Relaxed structures: ZrTi2SiO8

One point defect at a time was put into ZrTi2SiO8: O vacancy (next to 1 Si and 2 Ti); Si vacancy; Si-on-Zr antisite. The perfect cell has 48 atoms. Its lattice was held, and the atoms relaxed.

ZrTi2SiO8 (Cmmm), relaxed in r2SCAN:
{"group": "Cmmm", "cell": {"a": 6.351, "b": 6.501, "c": 5.979}, "sites": [["O", "4i", 0, 0.293, 0], ["O", "4j", 0, 0.3159, 0.5], ["O", "8o", 0.1911, 0, 0.2153], ["Si", "2a", 0, 0, 0], ["Ti", "4l", 0, 0.5, 0.2374], ["Zr", "2d", 0, 0, 0.5]]}

ZrTi2SiO8 (Cmmm), relaxed in PBEsol:
{"group": "Cmmm", "cell": {"a": 6.348, "b": 6.492, "c": 5.961}, "sites": [["O", "4i", 0, 0.2935, 0], ["O", "4j", 0, 0.3156, 0.5], ["O", "8o", 0.1916, 0, 0.2162], ["Si", "2a", 0, 0, 0], ["Ti", "4l", 0, 0.5, 0.238], ["Zr", "2d", 0, 0, 0.5]]}

A neutral O vacancy (next to 1 Si and 2 Ti) in ZrTi2SiO8 (Cmmm), 48-atom cell, spin-polarized, relaxed in r2SCAN:
{"group": "Fmm2", "cell": {"a": 11.958, "b": 12.702, "c": 13.002}, "sites": [["O", "4a", 0, 0, 0.1428], ["O", "4a", 0, 0, 0.6506], ["O", "4a", 0, 0, 0.8637], ["O", "8b", 0.25, 0.25, 0.0947], ["O", "8b", 0.25, 0.25, 0.4109], ["O", "8c", 0, 0.2488, 0.1106], ["O", "8c", 0, 0.2499, 0.8943], ["O", "8d", 0.242, 0, 0.6485], ["O", "8d", 0.2441, 0, 0.3343], ["O", "16e", 0.1033, 0.0931, 0.4976], ["O", "16e", 0.1079, 0.1475, 0.2535], ["O", "16e", 0.1082, 0.1558, 0.7528], ["O", "16e", 0.1099, 0.0949, 0.0025], ["Si", "4a", 0, 0, 0.0002], ["Si", "4a", 0, 0, 0.5238], ["Si", "8c", 0, 0.248, 0.2529], ["Ti", "8d", 0.1128, 0, 0.7566], ["Ti", "8d", 0.1345, 0, 0.2233], ["Ti", "16e", 0.1164, 0.2489, 0.0024], ["Zr", "8b", 0.25, 0.25, 0.2526], ["Zr", "8d", 0.247, 0, 0.4867]]}

A neutral O vacancy (next to 1 Si and 2 Ti) in ZrTi2SiO8 (Cmmm), 48-atom cell, spin-polarized, relaxed in PBEsol:
{"group": "Fmm2", "cell": {"a": 11.922, "b": 12.697, "c": 12.985}, "sites": [["O", "4a", 0, 0, 0.1433], ["O", "4a", 0, 0, 0.6517], ["O", "4a", 0, 0, 0.8636], ["O", "8b", 0.25, 0.25, 0.0949], ["O", "8b", 0.25, 0.25, 0.4105], ["O", "8c", 0, 0.2492, 0.11], ["O", "8c", 0, 0.25, 0.8949], ["O", "8d", 0.24, 0, 0.6479], ["O", "8d", 0.2432, 0, 0.3342], ["O", "16e", 0.1038, 0.0934, 0.4976], ["O", "16e", 0.1085, 0.1473, 0.253], ["O", "16e", 0.1086, 0.1554, 0.7531], ["O", "16e", 0.1104, 0.0952, 0.0031], ["Si", "4a", 0, 0, 0.0009], ["Si", "4a", 0, 0, 0.524], ["Si", "8c", 0, 0.2478, 0.2527], ["Ti", "8d", 0.1135, 0, 0.7571], ["Ti", "8d", 0.1356, 0, 0.2223], ["Ti", "16e", 0.1169, 0.2493, 0.0024], ["Zr", "8b", 0.25, 0.25, 0.2524], ["Zr", "8d", 0.2474, 0, 0.4865]]}

A neutral Si vacancy in ZrTi2SiO8 (Cmmm), 48-atom cell, spin-polarized, relaxed in r2SCAN:
{"group": "Fmmm", "cell": {"a": 11.958, "b": 12.702, "c": 13.002}, "sites": [["O", "8i", 0, 0, 0.1625], ["O", "8i", 0, 0, 0.3611], ["O", "16j", 0.25, 0.25, 0.0943], ["O", "16m", 0, 0.2494, 0.3922], ["O", "16n", 0.2459, 0, 0.1576], ["O", "16o", 0.1082, 0.0949, 0.5], ["O", "16o", 0.1181, 0.1101, 0], ["O", "32p", 0.107, 0.155, 0.2523], ["Si", "4b", 0, 0, 0.5], ["Si", "8c", 0, 0.25, 0.25], ["Ti", "16n", 0.1186, 0, 0.2476], ["Ti", "16o", 0.125, 0.2483, 0], ["Zr", "8f", 0.25, 0.25, 0.25], ["Zr", "8g", 0.2367, 0, 0]]}

A neutral Si vacancy in ZrTi2SiO8 (Cmmm), 48-atom cell, spin-polarized, relaxed in PBEsol:
{"group": "Fmmm", "cell": {"a": 11.922, "b": 12.697, "c": 12.985}, "sites": [["O", "8i", 0, 0, 0.1623], ["O", "8i", 0, 0, 0.3606], ["O", "16j", 0.25, 0.25, 0.0942], ["O", "16m", 0, 0.2484, 0.3929], ["O", "16n", 0.2465, 0, 0.1575], ["O", "16o", 0.109, 0.0947, 0.5], ["O", "16o", 0.1183, 0.1096, 0], ["O", "32p", 0.1075, 0.1546, 0.2517], ["Si", "4b", 0, 0, 0.5], ["Si", "8c", 0, 0.25, 0.25], ["Ti", "16n", 0.1189, 0, 0.2482], ["Ti", "16o", 0.1232, 0.249, 0], ["Zr", "8f", 0.25, 0.25, 0.25], ["Zr", "8g", 0.236, 0, 0]]}

A neutral Si-on-Zr antisite in ZrTi2SiO8 (Cmmm), 48-atom cell, relaxed in r2SCAN:
{"group": "Fmmm", "cell": {"a": 11.958, "b": 12.702, "c": 13.002}, "sites": [["O", "8i", 0, 0, 0.1627], ["O", "8i", 0, 0, 0.3572], ["O", "16j", 0.25, 0.25, 0.1024], ["O", "16m", 0, 0.2411, 0.0924], ["O", "16n", 0.2445, 0, 0.3558], ["O", "16o", 0.1204, 0.0911, 0.5], ["O", "16o", 0.1475, 0.0942, 0], ["O", "32p", 0.1425, 0.1543, 0.2503], ["Si", "4b", 0, 0, 0.5], ["Si", "8f", 0.25, 0.25, 0.25], ["Si", "8g", 0.2406, 0, 0.5], ["Ti", "16n", 0.1294, 0, 0.2584], ["Ti", "16o", 0.1298, 0.249, 0], ["Zr", "4a", 0, 0, 0], ["Zr", "8c", 0, 0.25, 0.25]]}

A neutral Si-on-Zr antisite in ZrTi2SiO8 (Cmmm), 48-atom cell, relaxed in PBEsol:
{"group": "Fmmm", "cell": {"a": 11.922, "b": 12.697, "c": 12.985}, "sites": [["O", "8i", 0, 0, 0.1622], ["O", "8i", 0, 0, 0.3567], ["O", "16j", 0.25, 0.25, 0.1022], ["O", "16m", 0, 0.2415, 0.0925], ["O", "16n", 0.2449, 0, 0.3552], ["O", "16o", 0.1205, 0.0915, 0.5], ["O", "16o", 0.1469, 0.0944, 0], ["O", "32p", 0.1421, 0.1541, 0.2501], ["Si", "4b", 0, 0, 0.5], ["Si", "8f", 0.25, 0.25, 0.25], ["Si", "8g", 0.2407, 0, 0.5], ["Ti", "16n", 0.1292, 0, 0.2577], ["Ti", "16o", 0.1296, 0.249, 0], ["Zr", "4a", 0, 0, 0], ["Zr", "8c", 0, 0.25, 0.25]]}
